Relaxed structures: Co2MnGa

In Co2MnGa, one Co atom in 16 was replaced by Zn or Pt. All runs used one cell of 32 atoms, in which the atoms and the lattice relaxed.

Zn substituting for Co in Co2MnGa (Fm-3m), 1 in 16, spin-polarized, relaxed in PBEsol:
{"group": "F-43m", "cell": {"a": 11.316}, "sites": [["Co", "4b", 0, 0, 0.5], ["Co", "4c", 0.25, 0.25, 0.25], ["Co", "4d", 0.25, 0.25, 0.75], ["Co", "24f", 0, 0, 0.2495], ["Co", "24g", 0, 0.25, 0.25], ["Ga", "16e", 0.1246, 0.1246, 0.3754], ["Ga", "16e", 0.1277, 0.1277, 0.8723], ["Mn", "16e", 0.1247, 0.1247, 0.6247], ["Mn", "16e", 0.1272, 0.1272, 0.1272], ["Zn", "4a", 0, 0, 0]]}

Zn substituting for Co in Co2MnGa (Fm-3m), 1 in 16, spin-polarized, relaxed in r2SCAN:
{"group": "F-43m", "cell": {"a": 11.427}, "sites": [["Co", "4b", 0, 0, 0.5], ["Co", "4c", 0.25, 0.25, 0.25], ["Co", "4d", 0.25, 0.25, 0.75], ["Co", "24f", 0, 0, 0.2484], ["Co", "24g", 0.0003, 0.25, 0.75], ["Ga", "16e", 0.1243, 0.1243, 0.3757], ["Ga", "16e", 0.1288, 0.1288, 0.8712], ["Mn", "16e", 0.1247, 0.1247, 0.6247], ["Mn", "16e", 0.1288, 0.1288, 0.1288], ["Zn", "4a", 0, 0, 0]]}

Pt substituting for Co in Co2MnGa (Fm-3m), 1 in 16, spin-polarized, relaxed in PBEsol:
{"group": "F-43m", "cell": {"a": 11.341}, "sites": [["Co", "4b", 0, 0, 0.5], ["Co", "4c", 0.25, 0.25, 0.25], ["Co", "4d", 0.25, 0.25, 0.75], ["Co", "24f", 0, 0, 0.2498], ["Co", "24g", 0.0003, 0.25, 0.25], ["Ga", "16e", 0.1243, 0.1243, 0.3757], ["Ga", "16e", 0.1289, 0.1289, 0.8711], ["Mn", "16e", 0.1246, 0.1246, 0.6246], ["Mn", "16e", 0.129, 0.129, 0.129], ["Pt", "4a", 0, 0, 0]]}

Pt substituting for Co in Co2MnGa (Fm-3m), 1 in 16, spin-polarized, relaxed in r2SCAN:
{"group": "F-43m", "cell": {"a": 11.435}, "sites": [["Co", "4b", 0, 0, 0.5], ["Co", "4c", 0.25, 0.25, 0.25], ["Co", "4d", 0.25, 0.25, 0.75], ["Co", "24f", 0, 0, 0.2498], ["Co", "24g", 0.0001, 0.25, 0.25], ["Ga", "16e", 0.1242, 0.1242, 0.3758], ["Ga", "16e", 0.1289, 0.1289, 0.8711], ["Mn", "16e", 0.1245, 0.1245, 0.6245], ["Mn", "16e", 0.1292, 0.1292, 0.1292], ["Pt", "4a", 0, 0, 0]]}
